Relaxed structures: Y3NiGa3Sn2

Films of Y3NiGa3Sn2 with (10-10) faces were cut to different thicknesses. Each has the bulk's composition, and bare surfaces. Indices refer to the conventional cell of the ordered crystal (P-62m). The in-plane lattice was held at the bulk's, and all atoms relaxed.

Y3NiGa3Sn2 (P-62m), relaxed in PBEsol:
{"group": "P-62m", "cell": {"a": 7.183, "c": 4.209}, "sites": [["Ga", "3g", 0, 0.7806, 0.5], ["Ni", "1a", 0, 0, 0], ["Sn", "2d", "1/3", "2/3", 0.5], ["Y", "3f", 0, 0.3784, 0]]}

The (10-10) surface of Y3NiGa3Sn2 (P-62m), 6.2 Å film, relaxed in r2SCAN:
9
Lattice="7.261 0 0 0 4.2502 0 0 0 17.7074" pbc="T T F"
Y 4.94 0 6.561
Sn 7.222 2.125 6.579
Ga 2.863 2.125 7.536
Y 0.819 0 8.854
Ni 3.641 0 8.854
Ga 5.426 2.125 8.854
Ga 2.863 2.125 10.171
Y 4.94 0 11.146
Sn 7.222 2.125 11.129

The (10-10) surface of Y3NiGa3Sn2 (P-62m), 6.2 Å film, relaxed in PBEsol:
9
Lattice="7.1829 0 0 0 4.209 0 0 0 17.7074" pbc="T T F"
Y 4.886 0 6.572
Sn 7.163 2.105 6.586
Ga 2.82 2.105 7.532
Y 0.796 0 8.854
Ni 3.61 0 8.854
Ga 5.362 2.105 8.854
Ga 2.82 2.105 10.175
Y 4.886 0 11.135
Sn 7.163 2.105 11.122

The (10-10) surface of Y3NiGa3Sn2 (P-62m), 12.4 Å film, relaxed in r2SCAN:
18
Lattice="7.261 0 0 0 4.2502 0 0 0 23.9285" pbc="T T F"
Y 4.895 0 6.634
Sn 7.143 2.125 6.636
Ga 2.865 2.125 7.517
Y 0.873 0 8.752
Ga 5.313 2.125 8.868
Ni 3.624 0 9.023
Ga 2.863 2.125 10.216
Sn 0.02 2.125 10.891
Y 5.079 0 11.311
Y 1.449 0 12.618
Sn 3.65 2.125 13.037
Ga 6.494 2.125 13.712
Ni 7.254 0 14.905
Ga 1.683 2.125 15.06
Y 4.504 0 15.177
Ga 6.496 2.125 16.412
Y 1.264 0 17.295
Sn 3.512 2.125 17.293

The (10-10) surface of Y3NiGa3Sn2 (P-62m), 12.4 Å film, relaxed in PBEsol:
18
Lattice="7.1829 0 0 0 4.209 0 0 0 23.9285" pbc="T T F"
Y 4.836 0 6.676
Sn 7.089 2.105 6.652
Ga 2.813 2.105 7.552
Y 0.848 0 8.797
Ga 5.258 2.105 8.885
Ni 3.589 0 9.039
Ga 2.826 2.105 10.249
Sn 0.028 2.105 10.903
Y 5.037 0 11.316
Y 1.445 0 12.612
Sn 3.619 2.105 13.025
Ga 6.418 2.105 13.68
Ni 7.18 0 14.89
Ga 1.666 2.105 15.043
Y 4.44 0 15.131
Ga 6.404 2.105 16.377
Y 1.244 0 17.252
Sn 3.498 2.105 17.276

The (10-10) surface of Y3NiGa3Sn2 (P-62m), 18.7 Å film, relaxed in r2SCAN:
27
Lattice="7.261 0 0 0 4.2502 0 0 0 30.1496" pbc="T T F"
Y 4.872 0 6.61
Sn 7.125 2.125 6.618
Ga 2.825 2.125 7.478
Y 0.838 0 8.737
Ga 5.296 2.125 8.843
Ni 3.589 0 8.971
Ga 2.827 2.125 10.168
Sn 0.009 2.125 10.904
Y 5.034 0 11.23
Y 1.429 0 12.664
Sn 3.668 2.125 13.016
Ga 6.538 2.125 13.709
Ni 0.076 0 15.075
Y 4.588 0 15.075
Ga 1.63 2.125 15.075
Ga 6.538 2.125 16.441
Sn 3.668 2.125 17.133
Y 1.429 0 17.485
Y 5.034 0 18.92
Sn 0.009 2.125 19.245
Ga 2.827 2.125 19.982
Ni 3.589 0 21.178
Ga 5.296 2.125 21.306
Y 0.838 0 21.412
Ga 2.825 2.125 22.672
Y 4.872 0 23.54
Sn 7.125 2.125 23.532

The (10-10) surface of Y3NiGa3Sn2 (P-62m), 18.7 Å film, relaxed in PBEsol:
27
Lattice="7.1829 0 0 0 4.209 0 0 0 30.1496" pbc="T T F"
Y 4.817 0 6.687
Sn 7.074 2.105 6.672
Ga 2.782 2.105 7.551
Y 0.818 0 8.817
Ga 5.241 2.105 8.9
Ni 3.559 0 9.026
Ga 2.792 2.105 10.241
Sn 0.017 2.105 10.947
Y 4.995 0 11.282
Y 1.419 0 12.687
Sn 3.626 2.105 13.034
Ga 6.449 2.105 13.712
Ni 0.064 0 15.075
Y 4.516 0 15.075
Ga 1.619 2.105 15.075
Ga 6.449 2.105 16.438
Sn 3.626 2.105 17.115
Y 1.419 0 17.463
Y 4.995 0 18.867
Sn 0.017 2.105 19.203
Ga 2.792 2.105 19.908
Ni 3.559 0 21.124
Ga 5.241 2.105 21.25
Y 0.818 0 21.333
Ga 2.782 2.105 22.598
Y 4.817 0 23.463
Sn 7.074 2.105 23.477
